Relaxed structures: RhAuPb4

A uniaxial stress strained RhAuPb4 along [110]. Positive strain is tensile. The atoms and the rest of the lattice relaxed, so that the only stress is the imposed one.

RhAuPb4 (I422), -1.6% uniaxial strain along [110], relaxed in PBEsol (VASP):
{"group": "F222", "cell": {"a": 5.795, "b": 9.694, "c": 9.937}, "sites": [["Au", "4a", 0, 0, 0], ["Pb", "8h", 0.25, 0.25, 0.5904], ["Pb", "8i", 0.25, 0.088, 0.25], ["Rh", "4b", 0, 0, 0.5]]}

RhAuPb4 (I422), -0.8% uniaxial strain along [110], relaxed in PBEsol (VASP):
{"group": "F222", "cell": {"a": 5.785, "b": 9.773, "c": 9.894}, "sites": [["Au", "4a", 0, 0, 0], ["Pb", "8h", 0.25, 0.25, 0.5899], ["Pb", "8i", 0.25, 0.0887, 0.25], ["Rh", "4b", 0, 0, 0.5]]}

RhAuPb4 (I422), +0.8% uniaxial strain along [110], relaxed in PBEsol (VASP):
{"group": "F222", "cell": {"a": 5.765, "b": 9.811, "c": 9.931}, "sites": [["Au", "4a", 0, 0, 0], ["Pb", "8h", 0.25, 0.25, 0.5899], ["Pb", "8i", 0.25, 0.0888, 0.25], ["Rh", "4b", 0, 0, 0.5]]}

RhAuPb4 (I422), +1.6% uniaxial strain along [110], relaxed in PBEsol (VASP):
{"group": "F222", "cell": {"a": 5.755, "b": 9.773, "c": 10.009}, "sites": [["Au", "4a", 0, 0, 0], ["Pb", "8h", 0.25, 0.25, 0.5904], ["Pb", "8i", 0.25, 0.0882, 0.25], ["Rh", "4b", 0, 0, 0.5]]}

RhAuPb4 (I422), +1.6% uniaxial strain along [110], other dimensions held, relaxed in PBEsol (VASP):
{"group": "F222", "cell": {"a": 5.775, "b": 9.852, "c": 10.009}, "sites": [["Au", "4a", 0, 0, 0], ["Pb", "8h", 0.25, 0.25, 0.5898], ["Pb", "8i", 0.25, 0.0884, 0.25], ["Rh", "4b", 0, 0, 0.5]]}
